Crystal record: ScSbO4 (C2/m)

This crystal was modelled from ScNbO4 (C2/m) by replacing Nb by Sb.

Method
The geometry is from HSE06 (our DFT code, 420 eV cutoff) under symmetry constraints. Values from r2SCAN (our DFT code) and the machine-learned potential SevenNet-l3i5 follow a separate relaxation.

Computing times, on virtual CPUs of a shared AMD EPYC server
Method | k-points | One run
HSE06 (our DFT code) | 6×6×3 | 66 s on 2 CPUs
r2SCAN (our DFT code) | 8×8×4 | 95 s on 1 CPU
HSE06+BSE (VASP) | 6×6×4 | not given
SevenNet-l3i5 | n/a | under 1 s on 1 CPU
One run is the wall time to compute the 12-atom cell from scratch, at fixed geometry with those k-points, plus any analysis of its bands, orbitals and charges, which differs between methods. Semilocal runs correct the energies, forces and stresses of HSE06 (our DFT code) for a coarse k-mesh, and a single run's time leaves them out. The time of a method with +BSE in its name includes its semilocal bands and screening, but not the run whose gap it borrows.

Spin-orbit coupling is left out of the properties listed below, though the crystal holds Sb.

Structure
The crystal is monoclinic (C2/m). Its primitive cell in extended XYZ format, in Å:
12
Lattice="6.7976 0.0185 0.0128 5.6622 3.7613 0.0128 -1.9326 -0.5863 6.4193" pbc="T T T"
O -0.035 -0.011 2.429
O 10.562 3.204 4.016
O -0.273 -0.083 6.342
O 10.8 3.276 0.103
O 1.836 0.557 4.206
O 8.691 2.637 2.239
O 4.002 1.214 2.011
O 6.526 1.98 4.434
Sc 1.889 0.573 1.812
Sc 8.638 2.62 4.633
Sb -0.073 -0.022 4.483
Sb 10.6 3.216 1.962

Sc has 6 O at 1.91 to 2.39 Å; Sb has 6 O at 1.87 to 2.05 Å.

Stability
At 0 K, HSE06 finds no imaginary vibration at the zone centre.

Properties
Band gap (eV): HSE06 gives 4.82, r2SCAN gives 3.62
Formation energy (eV/atom): HSE06 gives −2.353, r2SCAN gives −2.478, SevenNet-l3i5 gives −2.270
Volume per atom (Å³): HSE06 gives 13.63, r2SCAN gives 13.71, SevenNet-l3i5 gives 14.16
Bulk modulus (GPa): SevenNet-l3i5 gives 136
Harmonic-mean electron mass (m_e): r2SCAN gives 0.766

In HSE06 the gap is indirect. Excitons were added by the Bethe-Salpeter equation (HSE06+BSE, in VASP), on PBEsol bands moved rigidly to the gap of HSE06. In tests, such excitons' binding energies lay up to 35% above those of published calculations. The ions are held still. In a polar crystal their screening weakens the real binding, at times severalfold if it is well under 1 eV. The equation's k-mesh and limited bands can put its refractive index 5% off, or 10% near the absorption edge. HSE06's gap is often 1 to 3 eV too narrow in a wide-gap crystal, and about 1 eV in a thin film, which puts the excitons too low by as much, and an index up to 15% too high. In HSE06+BSE, the lowest direct exciton's binding energy is 0.86 eV, the lowest bright exciton's energy is 4.45 eV and the mean refractive index at 589 nm is 1.97. The binding energy counts from the smallest direct gap, and that exciton is bright.